Relaxed structures: TaWMo2P4

In TaWMo2P4, every P atom was replaced by N or As. Each began in the structure of TaWMo2P4, and the atoms and the lattice relaxed within its symmetry.

TaWMo2P4 (Pmm2), relaxed in PBEsol:
{"group": "Pmm2", "cell": {"a": 3.223, "b": 6.43, "c": 5.591}, "sites": [["Mo", "1a", 0, 0, 0.0001], ["Mo", "1d", 0.5, 0.5, 0.4975], ["P", "2g", 0, 0.2544, 0.6692], ["P", "2h", 0.5, 0.2521, 0.1642], ["Ta", "1c", 0.5, 0, 0.4998], ["W", "1b", 0, 0.5, 0.0024]]}

TaWMo2P4 (Pmm2), relaxed in r2SCAN+D3(BJ)-ATM:
{"group": "Pmm2", "cell": {"a": 3.239, "b": 6.429, "c": 5.621}, "sites": [["Mo", "1a", 0, 0, 0.0006], ["Mo", "1d", 0.5, 0.5, 0.4974], ["P", "2g", 0, 0.2543, 0.6695], ["P", "2h", 0.5, 0.2526, 0.1639], ["Ta", "1c", 0.5, 0, 0.4993], ["W", "1b", 0, 0.5, 0.0025]]}

TaWMo2N4 (Pmm2), relaxed in PBEsol:
{"group": "Pmm2", "cell": {"a": 2.87, "b": 5.69, "c": 4.96}, "sites": [["Mo", "1a", 0, 0, 0.9996], ["Mo", "1d", 0.5, 0.5, 0.4959], ["N", "2g", 0, 0.2489, 0.6685], ["N", "2h", 0.5, 0.2561, 0.1647], ["Ta", "1c", 0.5, 0, 0.5], ["W", "1b", 0, 0.5, 0.0049]]}

TaWMo2N4 (Pmm2), relaxed in r2SCAN+D3(BJ)-ATM:
{"group": "Pmm2", "cell": {"a": 2.88, "b": 5.711, "c": 4.977}, "sites": [["Mo", "1a", 0, 0, 0.0002], ["Mo", "1d", 0.5, 0.5, 0.4943], ["N", "2g", 0, 0.2482, 0.6684], ["N", "2h", 0.5, 0.2563, 0.1643], ["Ta", "1c", 0.5, 0, 0.5002], ["W", "1b", 0, 0.5, 0.0065]]}

TaWMo2As4 (Pmm2), relaxed in PBEsol:
{"group": "Pmm2", "cell": {"a": 3.325, "b": 6.729, "c": 5.768}, "sites": [["As", "2g", 0, 0.2542, 0.6688], ["As", "2h", 0.5, 0.2515, 0.1648], ["Mo", "1a", 0, 0, 0.9995], ["Mo", "1d", 0.5, 0.5, 0.4969], ["Ta", "1c", 0.5, 0, 0.5003], ["W", "1b", 0, 0.5, 0.0029]]}

TaWMo2As4 (Pmm2), relaxed in r2SCAN+D3(BJ)-ATM:
{"group": "Pmm2", "cell": {"a": 3.343, "b": 6.72, "c": 5.804}, "sites": [["As", "2g", 0, 0.2539, 0.6691], ["As", "2h", 0.5, 0.252, 0.1645], ["Mo", "1a", 0, 0, 0], ["Mo", "1d", 0.5, 0.5, 0.4969], ["Ta", "1c", 0.5, 0, 0.4996], ["W", "1b", 0, 0.5, 0.003]]}

TaWMo2As4 (Pmm2), held on the lattice of TaWMo2P4, relaxed in PBEsol:
{"group": "Pmm2", "cell": {"a": 3.223, "b": 6.43, "c": 5.591}, "sites": [["As", "2g", 0, 0.2542, 0.6685], ["As", "2h", 0.5, 0.2501, 0.1649], ["Mo", "1a", 0, 0, 0.9987], ["Mo", "1d", 0.5, 0.5, 0.4967], ["Ta", "1c", 0.5, 0, 0.5012], ["W", "1b", 0, 0.5, 0.0031]]}

TaWMo2As4 (Pmm2), held on the lattice of TaWMo2P4, relaxed in r2SCAN+D3(BJ)-ATM:
{"group": "Pmm2", "cell": {"a": 3.239, "b": 6.429, "c": 5.621}, "sites": [["As", "2g", 0, 0.254, 0.6689], ["As", "2h", 0.5, 0.2506, 0.1647], ["Mo", "1a", 0, 0, 0.9992], ["Mo", "1d", 0.5, 0.5, 0.4968], ["Ta", "1c", 0.5, 0, 0.5006], ["W", "1b", 0, 0.5, 0.0031]]}
